Relaxed structures: Ba2ZrSnO6

One point defect at a time was put into Ba2ZrSnO6: O vacancy (site 2 of 2); Zr-on-Ba antisite. The perfect cell has 30 atoms. Its lattice was held, and the atoms relaxed.

A neutral O vacancy (site 2 of 2) in Ba2ZrSnO6 (I4/m), 30-atom cell, relaxed in PBEsol (VASP):
29
Lattice="0 5.8694 0 5.8694 0 0 -2.9347 -2.9347 -12.4522" pbc="T T T"
O 0.049 -0.048 -10.384
Ba 2.905 0.102 -10.33
O 3.013 2.859 -10.323
Ba -0.101 2.968 -10.33
O -1.448 -1.472 -8.292
O 1.469 -1.457 -8.3
Sn 0.002 0 -8.297
O -1.458 1.45 -8.292
O 1.463 1.46 -8.292
Zr 2.923 2.948 -8.292
O 0.013 -0.011 -6.24
Ba 2.932 0.004 -6.226
Ba -0.003 2.939 -6.226
O 2.947 2.923 -6.212
Zr -0.012 0.013 -4.16
O 1.486 1.463 -4.16
O 4.404 1.477 -4.152
Sn 2.937 2.934 -4.155
O 1.477 4.384 -4.16
O 4.398 4.395 -4.16
O 0.078 -0.076 -2.129
Ba 2.833 0.033 -2.122
O 2.984 2.887 -2.068
Ba -0.03 3.036 -2.122
Sn 5.686 0.184 0
O 1.679 1.368 0
Zr 2.809 3.063 0
O 4.514 4.18 0
O 1.433 4.449 0

A neutral Zr-on-Ba antisite in Ba2ZrSnO6 (I4/m), 30-atom cell, relaxed in PBEsol (VASP):
30
Lattice="0 5.8694 0 5.8694 0 0 -2.9347 -2.9347 -12.4522" pbc="T T T"
O 1.124 -1.831 -12.443
Zr 0.059 -0.04 -12.434
Sn 2.893 2.921 -12.38
O -1.876 -1.194 -12.212
O 1.812 1 -12.206
Zr 3.376 0.249 -10.533
O -0.454 -0.002 -10.424
O 3.015 2.35 -10.425
Ba -0.006 3.007 -10.29
O 2.407 -1.154 -9.613
O -1.852 1.132 -8.493
Zr 2.975 2.967 -8.397
Sn 0.09 -0.017 -8.215
O 1.119 2.226 -8.204
O -1.294 -1.716 -8.049
Ba 2.974 0.047 -6.223
O 2.913 2.926 -6.2
Ba -0.053 2.956 -6.087
O -0.267 0.227 -6.047
Zr -0.06 0.035 -4.079
Sn 2.888 2.954 -4.128
O 1.371 4.377 -4.124
O 1.477 1.441 -4.022
O 4.281 4.478 -4.034
O 4.381 1.555 -3.94
Ba 2.868 -0.014 -2.129
Ba 0.008 2.95 -2.057
O 2.863 2.952 -2.007
O -0.047 -0.042 -1.95
O 1.641 4.538 0
